Relaxed structures: Ti2BN

A uniaxial stress strained Ti2BN along [010]. Positive strain is tensile. Indices refer to the conventional cell of the ordered crystal (Cmcm). The atoms and the rest of the lattice relaxed, so that the only stress is the imposed one.

Ti2BN (Cmcm), relaxed in r2SCAN (VASP):
{"group": "Cmcm", "cell": {"a": 3.143, "b": 17.125, "c": 3.012}, "sites": [["B", "4c", 0, 0.4721, 0.25], ["N", "4c", 0, 0.1891, 0.25], ["Ti", "4c", 0, 0.072, 0.25], ["Ti", "4c", 0, 0.3079, 0.25]]}

Ti2BN (Cmcm), relaxed in PBEsol (VASP):
{"group": "Cmcm", "cell": {"a": 3.108, "b": 17.081, "c": 2.989}, "sites": [["B", "4c", 0, 0.4725, 0.25], ["N", "4c", 0, 0.1891, 0.25], ["Ti", "4c", 0, 0.0723, 0.25], ["Ti", "4c", 0, 0.3075, 0.25]]}

Ti2BN (Cmcm), -1.5% uniaxial strain along [010], relaxed in r2SCAN (VASP):
{"group": "Cmcm", "cell": {"a": 3.158, "b": 16.869, "c": 3.019}, "sites": [["B", "4c", 0, 0.471, 0.75], ["N", "4c", 0, 0.1893, 0.75], ["Ti", "4c", 0, 0.0717, 0.75], ["Ti", "4c", 0, 0.3089, 0.75]]}

Ti2BN (Cmcm), -1.5% uniaxial strain along [010], relaxed in PBEsol (VASP):
{"group": "Cmcm", "cell": {"a": 3.125, "b": 16.825, "c": 2.996}, "sites": [["B", "4c", 0, 0.4714, 0.75], ["N", "4c", 0, 0.1893, 0.75], ["Ti", "4c", 0, 0.072, 0.75], ["Ti", "4c", 0, 0.3085, 0.75]]}

Ti2BN (Cmcm), +1.5% uniaxial strain along [010], relaxed in r2SCAN (VASP):
{"group": "Cmcm", "cell": {"a": 3.127, "b": 17.383, "c": 3.005}, "sites": [["B", "4c", 0, 0.4732, 0.25], ["N", "4c", 0, 0.1888, 0.25], ["Ti", "4c", 0, 0.0721, 0.25], ["Ti", "4c", 0, 0.3068, 0.25]]}

Ti2BN (Cmcm), +1.5% uniaxial strain along [010], relaxed in PBEsol (VASP):
{"group": "Cmcm", "cell": {"a": 3.091, "b": 17.337, "c": 2.983}, "sites": [["B", "4c", 0, 0.4736, 0.75], ["N", "4c", 0, 0.1889, 0.75], ["Ti", "4c", 0, 0.0725, 0.75], ["Ti", "4c", 0, 0.3065, 0.75]]}

Ti2BN (Cmcm), +3% uniaxial strain along [010], relaxed in r2SCAN (VASP):
{"group": "Cmcm", "cell": {"a": 3.111, "b": 17.64, "c": 2.998}, "sites": [["B", "4c", 0, 0.4742, 0.75], ["N", "4c", 0, 0.1886, 0.75], ["Ti", "4c", 0, 0.0723, 0.75], ["Ti", "4c", 0, 0.3059, 0.75]]}

Ti2BN (Cmcm), +3% uniaxial strain along [010], relaxed in PBEsol (VASP):
{"group": "Cmcm", "cell": {"a": 3.075, "b": 17.593, "c": 2.978}, "sites": [["B", "4c", 0, 0.4746, 0.75], ["N", "4c", 0, 0.1887, 0.75], ["Ti", "4c", 0, 0.0727, 0.75], ["Ti", "4c", 0, 0.3055, 0.75]]}

Ti2BN (Cmcm), +3% uniaxial strain along [010], other dimensions held, relaxed in r2SCAN (VASP):
{"group": "Cmcm", "cell": {"a": 3.143, "b": 17.64, "c": 3.012}, "sites": [["B", "4c", 0, 0.4741, 0.75], ["N", "4c", 0, 0.1886, 0.75], ["Ti", "4c", 0, 0.0722, 0.75], ["Ti", "4c", 0, 0.3059, 0.75]]}

Ti2BN (Cmcm), +3% uniaxial strain along [010], other dimensions held, relaxed in PBEsol (VASP):
{"group": "Cmcm", "cell": {"a": 3.108, "b": 17.593, "c": 2.989}, "sites": [["B", "4c", 0, 0.4744, 0.75], ["N", "4c", 0, 0.1887, 0.75], ["Ti", "4c", 0, 0.0726, 0.75], ["Ti", "4c", 0, 0.3055, 0.75]]}
